Relaxed structures: Mg2PtGaO6

One point defect at a time was put into Mg2PtGaO6: O vacancy (site 1 of 2); Pt vacancy. The perfect cell has 40 atoms. Its lattice was held, and the atoms relaxed.

A neutral O vacancy (site 1 of 2) in Mg2PtGaO6 (R3), 40-atom cell, relaxed in r2SCAN:
39
Lattice="5.1042 2.9469 -4.5198 5.1042 -2.9469 4.5198 0 -5.8938 -4.5198" pbc="T T T"
Mg 2.538 -4.447 -6.706
Mg 7.659 -4.445 -6.728
O 4.439 -4.509 -5.958
O 6.824 -2.791 -5.972
O 4.118 -1.437 -5.77
Pt 5.116 -2.933 -5.027
Mg 2.525 -1.464 -4.399
O 3.258 -5.981 -3.716
O 8.358 -5.947 -3.67
O 0.827 -4.268 -3.666
O 8.643 -3.054 -3.671
O 3.581 -3.041 -3.71
O 5.862 -1.615 -3.673
O 3.378 0.187 -3.663
O 6.074 1.397 -3.707
Ga 5.114 -0.016 -2.875
Ga 2.563 -4.422 -2.84
Ga 7.855 -4.442 -2.629
Mg 0.054 -2.882 -2.192
Mg 5.064 -2.865 -2.128
O 4.412 -7.451 -1.468
O 6.802 -5.687 -1.505
O 4.156 -4.534 -1.532
O 1.877 -3.06 -1.464
O 6.965 -3.075 -1.467
O 4.192 -1.265 -1.505
O 9.334 -1.276 -1.451
O 1.52 -0.107 -1.463
O 6.608 -0.053 -1.4
Pt 5.104 -5.903 -0.44
Pt 2.521 -1.482 -0.44
Pt 7.647 -1.462 -0.429
Mg 5.015 -0.141 -0.099
Mg 2.582 -4.437 -0.015
O 5.791 -4.502 0.828
O 3.388 -2.794 0.808
O 6.07 -1.54 0.813
Ga 5.084 -2.936 1.708
Mg 5.094 -2.939 4.507

A neutral O vacancy (site 1 of 2) in Mg2PtGaO6 (R3), 40-atom cell, relaxed in PBEsol:
39
Lattice="5.1158 2.9536 -4.5111 5.1158 -2.9536 4.5111 0 -5.9072 -4.5111" pbc="T T T"
Mg 2.542 -4.457 -6.678
Mg 7.678 -4.457 -6.707
O 4.458 -4.512 -5.954
O 6.832 -2.797 -5.959
O 4.114 -1.448 -5.761
Pt 5.132 -2.944 -5.012
Mg 2.532 -1.469 -4.385
O 3.261 -5.999 -3.713
O 8.375 -5.97 -3.666
O 0.823 -4.274 -3.661
O 8.669 -3.057 -3.67
O 3.596 -3.048 -3.705
O 5.875 -1.627 -3.665
O 3.382 0.193 -3.658
O 6.096 1.4 -3.705
Ga 5.128 -0.017 -2.88
Ga 2.568 -4.431 -2.846
Ga 7.862 -4.454 -2.637
Mg 0.049 -2.893 -2.173
Mg 5.078 -2.875 -2.118
O 4.428 -7.466 -1.464
O 6.805 -5.697 -1.496
O 4.169 -4.554 -1.533
O 1.889 -3.064 -1.464
O 6.987 -3.072 -1.453
O 4.199 -1.263 -1.501
O 1.523 -0.117 -1.463
O 9.345 -1.277 -1.448
O 6.627 -0.062 -1.396
Pt 5.114 -5.917 -0.439
Pt 2.53 -1.485 -0.443
Pt 7.663 -1.464 -0.427
Mg 5.033 -0.122 -0.089
Mg 2.588 -4.446 -0.014
O 5.801 -4.519 0.824
O 3.393 -2.796 0.803
O 6.092 -1.533 0.816
Ga 5.097 -2.941 1.694
Mg 5.107 -2.947 4.499

A neutral Pt vacancy in Mg2PtGaO6 (R3), 40-atom cell, relaxed in r2SCAN:
{"group": "R3", "cell": {"a": 10.208, "c": 13.559}, "sites": [["Ga", "3a", 0, 0, 0.2116], ["Ga", "9b", 0.1719, 0.8199, 0.5474], ["Mg", "3a", 0, 0, 0.0032], ["Mg", "3a", 0, 0, 0.5196], ["Mg", "9b", 0.1614, 0.8277, 0.8258], ["Mg", "9b", 0.172, 0.3564, 0.3285], ["O", "9b", 0.0022, 0.3392, 0.0966], ["O", "9b", 0.0038, 0.6538, 0.6136], ["O", "9b", 0.0146, 0.8573, 0.1079], ["O", "9b", 0.018, 0.1779, 0.5863], ["O", "9b", 0.0228, 0.1839, 0.9353], ["O", "9b", 0.1562, 0.6998, 0.4429], ["O", "9b", 0.1611, 0.6865, 0.1136], ["O", "9b", 0.1714, 0.4915, 0.9418], ["Pt", "9b", 0.1642, 0.3342, 0.0323]]}

A neutral Pt vacancy in Mg2PtGaO6 (R3), 40-atom cell, relaxed in PBEsol:
{"group": "R3", "cell": {"a": 10.232, "c": 13.533}, "sites": [["Ga", "3a", 0, 0, 0.2122], ["Ga", "9b", 0.172, 0.8206, 0.547], ["Mg", "3a", 0, 0, 0.0026], ["Mg", "3a", 0, 0, 0.5192], ["Mg", "9b", 0.1614, 0.828, 0.8246], ["Mg", "9b", 0.1717, 0.3561, 0.3283], ["O", "9b", 0.0036, 0.3405, 0.0973], ["O", "9b", 0.0037, 0.6537, 0.614], ["O", "9b", 0.0157, 0.8577, 0.1079], ["O", "9b", 0.0188, 0.1776, 0.5873], ["O", "9b", 0.0234, 0.1845, 0.9353], ["O", "9b", 0.1573, 0.6998, 0.4428], ["O", "9b", 0.1611, 0.6865, 0.1138], ["O", "9b", 0.1712, 0.4906, 0.9418], ["Pt", "9b", 0.1643, 0.3342, 0.0322]]}
